Computed properties of TaNbCN (Pm)

The starting structure is that of NbN (P6_3mc), with 1/2 of the N replaced by C and 1/2 of the Nb replaced by Ta in one ordered arrangement.

How was it computed?
Structure relaxed by r2SCAN in the program VASP. Also run on that structure: LDA (GPAW). Relaxed separately: PBEsol (Quantum ESPRESSO).

Computing times, on virtual CPUs of a shared server
Method | k-points | One run
r2SCAN (VASP) | 6×11×6 | not given
r2SCAN (GPAW) | 6×11×6 | 6.3 min on 8 CPUs
PBEsol (Quantum ESPRESSO) | 6×11×6 | not given
LDA (GPAW) | 6×11×6 | 3.9 min on 4 CPUs
LAK (VASP) | 6×11×6 | not given
One run is the wall time to compute the 8-atom cell from scratch, at fixed geometry with those k-points, plus any analysis of its bands, orbitals and charges, which differs between methods.

A machine-learned potential finds that this structure, once disturbed, distorts and gains at least 12 meV per atom. The density of states is a broadened average over interpolated bands, and can be 20% or more from the value at the Fermi level itself. The formation energy's elemental references include diamond-cubic C.

Where are the atoms?
The crystal is monoclinic (Pm). Its primitive cell in extended XYZ format, in Å:
8
Lattice="5.7049 0 -0.0242 0 -3.2612 0 0.0506 0 -5.8523" pbc="T T T"
C 1.963 0 -2.117
C 4.788 -1.631 -2.22
N 1.018 -1.631 -5.057
N 3.769 0 -5.079
Nb 1.008 -1.631 -3.003
Nb 4.79 -1.631 -0.194
Ta 1.849 0 -0.084
Ta 3.813 0 -3.06

What does the calculation predict?
Property | r2SCAN | PBEsol | LDA
Formation energy (eV/atom) | −0.509 | −0.413 | n/a
Volume per atom (Å³) | 13.61 | 13.29 | n/a
Density of states at E_F (states/eV per atom) | 0.52 | 0.59 | 0.59

It has no band gap in r2SCAN, and the states at the Fermi level are mainly Nb d and Ta d. The machine-learned potential SevenNet-0 has no result, as it relaxes the parent to another structure.